Relaxed structures: Mg4PtSn

The amount of In in Mg4PtSn was varied, by putting it in place of one Mg atom (10-fold site) in cells of 72, 42 and 24 atoms. In each cell the atoms and the lattice relaxed.

Mg4PtSn (R-3m), relaxed in PBEsol:
{"group": "R-3m", "cell": {"a": 4.572, "c": 22.687}, "sites": [["Mg", "6c", 0, 0, 0.1161], ["Mg", "6c", 0, 0, 0.366], ["Pt", "3a", 0, 0, 0], ["Sn", "3b", 0, 0, 0.5]]}

Mg4PtSn (R-3m), relaxed in HSE06:
{"group": "R-3m", "cell": {"a": 4.61, "c": 22.625}, "sites": [["Mg", "6c", 0, 0, 0.1171], ["Mg", "6c", 0, 0, 0.3658], ["Pt", "3a", 0, 0, 0], ["Sn", "3b", 0, 0, 0.5]]}

In substituting for Mg (10-fold site) in Mg4PtSn (R-3m), 2.08% In, relaxed in r2SCAN:
72
Lattice="9.2124 2.6543 -7.4927 -2.3075 9.3054 7.4927 4.6203 -10.6407 7.5015" pbc="T T T"
Mg 9.207 2.646 -4.845
Sn 6.913 1.324 -3.678
Mg 9.228 -0.012 -2.618
Mg 6.905 4.002 -2.629
Mg 9.219 -2.661 -0.728
Mg 2.301 1.324 -0.745
Mg 6.919 1.321 -0.681
Mg 4.607 5.319 -0.745
Mg 6.912 9.298 -0.73
Pt 11.525 -3.995 0.004
Pt 0.006 0.003 0.004
Pt 4.614 -0.004 0.006
Pt 9.219 -0.007 0.019
Pt 6.914 3.979 0.006
Pt 4.604 7.966 0.004
Mg 9.211 -5.323 0.722
Mg 2.311 -1.32 0.725
Mg 11.519 -1.335 0.743
Mg 4.598 2.661 0.725
Mg 6.902 6.632 0.725
Mg 6.916 -1.342 0.75
Mg 9.223 2.654 0.75
Mg 9.245 -7.995 2.643
Mg 2.309 -3.991 2.634
Mg 6.919 -3.995 2.641
Mg 11.53 -3.995 2.641
Mg 4.618 -0.007 2.642
Mg 2.3 3.988 2.628
Mg 6.918 3.978 2.642
Mg 4.608 7.982 2.647
Mg 9.224 -0.01 2.657
Sn 4.611 -5.32 3.749
Sn 9.223 -5.338 3.727
Sn 2.303 -1.331 3.742
Sn -0.001 2.655 3.74
Sn 4.6 2.66 3.733
Sn 2.304 6.646 3.74
Sn 6.907 6.644 3.742
Sn 6.92 -1.338 3.769
Sn 11.525 -1.338 3.767
Sn 9.222 2.649 3.769
Mg 6.918 -6.652 4.852
Mg 4.604 -2.661 4.858
Mg 9.223 -2.695 4.864
Mg 2.303 1.329 4.854
Mg 6.889 1.338 4.859
Mg -0.002 5.317 4.851
Mg 4.604 5.315 4.854
Mg 9.21 5.316 4.858
Mg 2.283 9.298 4.864
Mg 4.612 -5.32 6.765
Mg 2.304 -1.334 6.765
Mg 6.914 -1.343 6.771
Mg 0.002 2.655 6.763
Mg 4.614 2.651 6.752
Mg 9.223 2.656 6.771
Mg 2.305 6.644 6.763
Pt 6.921 -6.654 7.489
Pt 4.613 -2.665 7.497
Pt 2.302 1.328 7.494
Pt 6.912 1.325 7.495
Pt -0.001 5.316 7.489
Pt 4.604 5.316 7.494
Mg 4.628 -7.982 8.224
Mg 6.925 -4.004 8.224
Mg 4.606 0.003 8.215
Mg 2.306 3.984 8.225
In 9.222 -0.009 8.26
Mg 4.616 -2.669 10.134
Mg 2.31 1.325 10.134
Sn 4.626 0 11.219
Mg 2.337 -1.321 12.357

In substituting for Mg (10-fold site) in Mg4PtSn (R-3m), 2.08% In, relaxed in PBEsol:
72
Lattice="9.1552 2.6454 -7.5434 -2.2867 9.2513 7.5434 4.5799 -10.5753 7.5482" pbc="T T T"
Mg 9.146 2.644 -4.903
Sn 6.871 1.321 -3.709
Mg 9.171 -0.008 -2.617
Mg 6.864 3.98 -2.625
Mg 2.285 1.318 -0.75
Mg 4.58 5.293 -0.75
Mg 9.155 -2.639 -0.737
Mg 6.873 1.319 -0.697
Mg 6.873 9.251 -0.745
Pt 11.446 -3.964 0.001
Pt 0.002 0.001 0.002
Pt 4.582 0 0.005
Pt 9.158 0 0.014
Pt 6.87 3.963 0.005
Pt 4.58 7.929 0.002
Mg 9.148 -5.287 0.73
Mg 2.293 -1.313 0.733
Mg 11.444 -1.32 0.746
Mg 4.571 2.648 0.734
Mg 6.862 6.602 0.733
Mg 6.869 -1.328 0.754
Mg 9.164 2.646 0.754
Mg 9.175 -7.941 2.635
Mg 2.287 -3.964 2.628
Mg 6.865 -3.966 2.634
Mg 11.447 -3.965 2.633
Mg 4.584 -0.003 2.636
Mg 9.159 0 2.646
Mg 2.283 3.969 2.624
Mg 6.873 3.963 2.636
Mg 4.576 7.94 2.641
Sn 4.574 -5.284 3.774
Sn 9.156 -5.301 3.751
Sn 2.285 -1.32 3.766
Sn 6.874 -1.325 3.789
Sn 11.447 -1.322 3.78
Sn 0 2.641 3.769
Sn 4.571 2.648 3.758
Sn 9.163 2.641 3.789
Sn 2.292 6.61 3.769
Sn 6.865 6.612 3.766
Mg 6.867 -6.608 4.907
Mg 9.164 -2.673 4.915
Mg 4.573 -2.641 4.911
Mg 2.292 1.322 4.91
Mg 6.848 1.333 4.91
Mg 0.002 5.286 4.906
Mg 4.58 5.286 4.91
Mg 9.153 5.291 4.911
Mg 2.277 9.248 4.919
Mg 4.576 -5.286 6.805
Mg 2.287 -1.323 6.806
Mg 6.868 -1.328 6.805
Mg 0.001 2.641 6.806
Mg 4.585 2.641 6.796
Mg 9.163 2.648 6.805
Mg 2.293 6.61 6.806
Pt 6.868 -6.609 7.539
Pt 4.58 -2.645 7.544
Pt 2.287 1.323 7.544
Pt 6.872 1.32 7.543
Pt 0 5.287 7.539
Pt 4.577 5.289 7.544
Mg 4.587 -7.932 8.28
Mg 6.873 -3.973 8.28
Mg 4.577 0.007 8.273
In 9.163 -0.003 8.324
Mg 2.292 3.964 8.282
Mg 4.581 -2.645 10.176
Mg 2.291 1.323 10.178
Sn 4.592 0.007 11.295
Mg 2.321 -1.314 12.459

In substituting for Mg (10-fold site) in Mg4PtSn (R-3m), 3.57% In, relaxed in r2SCAN:
{"group": "R3", "cell": {"a": 12.191, "c": 22.501}, "sites": [["In", "3a", 0, 0, 0.7761], ["Mg", "3a", 0, 0, 0.0254], ["Mg", "3a", 0, 0, 0.2605], ["Mg", "3a", 0, 0, 0.5073], ["Mg", "9b", 0.0469, 0.238, 0.4439], ["Mg", "9b", 0.0473, 0.2383, 0.1758], ["Mg", "9b", 0.0477, 0.238, 0.6917], ["Mg", "9b", 0.0484, 0.2404, 0.9269], ["Mg", "9b", 0.1422, 0.7147, 0.2602], ["Mg", "9b", 0.1424, 0.7145, 0.0258], ["Mg", "9b", 0.1424, 0.7143, 0.5088], ["Mg", "9b", 0.1436, 0.7143, 0.7772], ["Pt", "3a", 0, 0, 0.143], ["Pt", "9b", 0.0477, 0.2388, 0.8094], ["Pt", "9b", 0.1423, 0.7138, 0.143], ["Sn", "3a", 0, 0, 0.6411], ["Sn", "9b", 0.0481, 0.238, 0.3102], ["Sn", "9b", 0.1435, 0.7148, 0.6426]]}

In substituting for Mg (10-fold site) in Mg4PtSn (R-3m), 3.57% In, relaxed in PBEsol:
{"group": "R3", "cell": {"a": 12.061, "c": 22.875}, "sites": [["In", "3a", 0, 0, 0.0821], ["Mg", "3a", 0, 0, 0.3493], ["Mg", "3a", 0, 0, 0.5988], ["Mg", "3a", 0, 0, 0.8294], ["Mg", "9b", 0.0476, 0.81, 0.7469], ["Mg", "9b", 0.0477, 0.8093, 0.0143], ["Mg", "9b", 0.0479, 0.8092, 0.496], ["Mg", "9b", 0.048, 0.8085, 0.2657], ["Mg", "9b", 0.1415, 0.4265, 0.5989], ["Mg", "9b", 0.1422, 0.4283, 0.3477], ["Mg", "9b", 0.1424, 0.4286, 0.0804], ["Mg", "9b", 0.1432, 0.4289, 0.83], ["Pt", "3a", 0, 0, 0.7141], ["Pt", "9b", 0.0472, 0.8089, 0.3809], ["Pt", "9b", 0.1428, 0.4286, 0.7144], ["Sn", "3a", 0, 0, 0.2164], ["Sn", "9b", 0.048, 0.8102, 0.881], ["Sn", "9b", 0.1435, 0.4288, 0.2137]]}

In substituting for Mg (10-fold site) in Mg4PtSn (R-3m), 6.25% In, relaxed in r2SCAN:
{"group": "R3m", "cell": {"a": 9.215, "c": 22.541}, "sites": [["In", "3a", 0, 0, 0.8674], ["Mg", "3a", 0, 0, 0.1347], ["Mg", "3a", 0, 0, 0.3824], ["Mg", "3a", 0, 0, 0.6168], ["Mg", "9b", 0.001, 0.5005, 0.1336], ["Mg", "9b", 0.0012, 0.5006, 0.8655], ["Mg", "9b", 0.1671, 0.3341, 0.9508], ["Mg", "9b", 0.1671, 0.3341, 0.7162], ["Pt", "3a", 0, 0, 0.4996], ["Pt", "9b", 0.0003, 0.5001, 0.5001], ["Sn", "3a", 0, 0, 0.0009], ["Sn", "9b", 0.1669, 0.3339, 0.3332]]}

In substituting for Mg (10-fold site) in Mg4PtSn (R-3m), 6.25% In, relaxed in PBEsol:
{"group": "R3m", "cell": {"a": 9.122, "c": 22.873}, "sites": [["In", "3a", 0, 0, 0.1316], ["Mg", "3a", 0, 0, 0.3852], ["Mg", "3a", 0, 0, 0.6159], ["Mg", "3a", 0, 0, 0.8656], ["Mg", "9b", 0.0003, 0.5002, 0.3842], ["Mg", "9b", 0.0009, 0.5005, 0.6153], ["Mg", "9b", 0.1671, 0.3341, 0.4674], ["Mg", "9b", 0.1671, 0.3341, 0.2003], ["Pt", "3a", 0, 0, 0.5005], ["Pt", "9b", 0.1671, 0.3342, 0.8332], ["Sn", "3a", 0, 0, 0.9989], ["Sn", "9b", 0.0008, 0.5004, 0.0002]]}

In substituting for Mg (10-fold site) in Mg4PtSn (R-3m), 6.25% In, relaxed in HSE06:
{"group": "R3m", "cell": {"a": 9.25, "c": 22.507}, "sites": [["In", "3a", 0, 0, 0.8676], ["Mg", "3a", 0, 0, 0.1348], ["Mg", "3a", 0, 0, 0.3817], ["Mg", "3a", 0, 0, 0.6174], ["Mg", "9b", 0.0011, 0.5006, 0.1337], ["Mg", "9b", 0.0012, 0.5006, 0.8653], ["Mg", "9b", 0.1672, 0.3343, 0.7157], ["Mg", "9b", 0.1673, 0.3345, 0.9514], ["Pt", "3a", 0, 0, 0.4995], ["Pt", "9b", 0.0007, 0.5004, 0.5002], ["Sn", "3a", 0, 0, 0.0007], ["Sn", "9b", 0.167, 0.334, 0.3332]]}
